Magnetic moments of Na4AuVO5 (Cmcm)

The starting structure is that of Na4AuCoO5 (Cmcm), with Co replaced by V.

VASP relaxed the atoms and the lattice in PBE+U, with PBE PAW potentials (O, Na_pv, V_pv, Au), a 520 eV cutoff, Gaussian smearing of 0.05 eV, U = 3.25 eV on V d and 5×5×2 k-points along the computed cell's own vectors. r2SCAN was run once at that geometry, with no U, from the same starting spins. The spins are collinear and spin–orbit coupling is left out, so no moment has an orbital part. An atom's moment is the part within a sphere round it, so the atoms' moments needn't add up to the cell's. In a test, such moments on V to Ni lay typically 0.2 to 0.4 μB from measured ordered moments. In a test, a search of spin orders like the one below ended with antiparallel spins for three in four known antiferromagnets, and with parallel ones for seven in eight ferromagnets.

Computing times, on virtual CPUs of a shared server
Method | k-points | Work | Runs | Total CPU time
PBE+U (VASP) | 5×5×2 | 1 cell of 22 atoms, relaxed | 5 | 2.3 h
r2SCAN (VASP) | 5×5×2 | 1 cell of 22 atoms, fixed geometry | 1 | 82 min
A total includes any relaxation, mostly from another method's geometry, and further runs for band edges, spin states, other properties or references, whose cells and meshes can differ.

A machine-learned potential finds that the relaxed structure, once disturbed, distorts and gains about 45 meV per atom or more. In a metal, r2SCAN tends to overstate moments. The PBE+U formation energy is against the pure elements, each relaxed by the same method but with no U on V. It includes the fitted corrections of Wang et al. (2021) that the Materials Project uses: −0.687 eV for each O and −1.700 eV for each V. In a test on known compounds, such values lay typically 0.05 eV per atom from measured enthalpies, and over 0.18 in one case of ten. It doesn't show whether the crystal is stable against other compounds.

The crystal is orthorhombic, Cmcm (No. 63), with a = 9.703 Å, b = 5.848 Å, c = 10.839 Å. These and the sites are of the conventional cell, and the computed one has 22 atoms.

Element | Site | Position | Spin moment in PBE+U (μB) | Spin moment in r2SCAN (μB)
O | 16h | 0.3616, 0.3226, 0.1278 | 0.05 | 0.12
O | 4c | 0, 0.4225, 1/4 | −0.06 | −0.06
Na | 8g | 0.1805, 0.1628, 1/4 | 0.00 | 0.00
Na | 8e | 0.3170, 0, 0 | 0.00 | 0.00
V | 4c | 0, 0.7186, 1/4 | 1.02 | 0.97
Au | 4a | 0, 0, 0 | 0.23 | 0.47

Property | Method and value
Net spin moment of the 22-atom cell | PBE+U gives 3.00 μB, r2SCAN gives 4.00 μB
Formation energy | PBE+U gives −1.748 eV/atom
Volume | PBE+U gives 13.98 Å³ per atom

In PBE+U the state given has parallel spins, and no gap or one of under 0.1 eV. Its spins started with sizes of 3 μB on V. The crystal was first relaxed from a start with parallel spins, and one other pattern of signs was then tried at that geometry. The first state is the one given. The other had antiparallel spins that cancel, and lay 31 meV per atom of V above it. An order that wasn't tried may lie lower. The relaxation kept the symmetry of the atoms and their starting spins. Any distortions of under 0.02 Å were then averaged out. r2SCAN reached another spin state than PBE+U did.